Relaxed structures: NbV3O8

Shear strain was applied to NbV3O8 between [100] and [010]. The strain is the decrease of the right angle between them, in hundredths of a radian. Indices refer to the conventional cell of the ordered crystal (P2/m). Only the atoms relaxed in the strained cells.

NbV3O8 (P2/m), +1.2% shear strain between [100] and [010], spin-polarized, relaxed in PBEsol (Quantum ESPRESSO):
{"group": "P-1", "cell": {"a": 2.909, "b": 4.605, "c": 9.197, "alpha": 89.37, "beta": 89.99, "gamma": 89.31}, "sites": [["Nb", "1h", 0.5, 0.5, 0.5], ["O", "2i", 0.0014, 0.3011, 0.9013], ["O", "2i", 0.0033, 0.2973, 0.3975], ["O", "2i", 0.4976, 0.1984, 0.1478], ["O", "2i", 0.499, 0.1935, 0.6545], ["V", "1e", 0.5, 0.5, 0], ["V", "2i", 0.0016, 0.0126, 0.7667]]}

NbV3O8 (P2/m), +2.4% shear strain between [100] and [010], spin-polarized, relaxed in PBEsol (Quantum ESPRESSO):
{"group": "P-1", "cell": {"a": 2.909, "b": 4.606, "c": 9.197, "alpha": 89.37, "beta": 89.99, "gamma": 88.62}, "sites": [["Nb", "1h", 0.5, 0.5, 0.5], ["O", "2i", 0.0029, 0.3011, 0.9014], ["O", "2i", 0.0065, 0.2971, 0.3976], ["O", "2i", 0.4953, 0.1986, 0.1478], ["O", "2i", 0.498, 0.1938, 0.6546], ["V", "1e", 0.5, 0.5, 0], ["V", "2i", 0.0031, 0.0125, 0.7666]]}

NbV3O8 (P2/m), +3.6% shear strain between [100] and [010], spin-polarized, relaxed in PBEsol (Quantum ESPRESSO):
{"group": "P-1", "cell": {"a": 2.909, "b": 4.606, "c": 9.197, "alpha": 89.37, "beta": 89.98, "gamma": 87.94}, "sites": [["Nb", "1h", 0.5, 0.5, 0.5], ["O", "2i", 0.0044, 0.3009, 0.9015], ["O", "2i", 0.0097, 0.2969, 0.3976], ["O", "2i", 0.4929, 0.1987, 0.1478], ["O", "2i", 0.497, 0.194, 0.6547], ["V", "1e", 0.5, 0.5, 0], ["V", "2i", 0.0046, 0.0124, 0.7666]]}
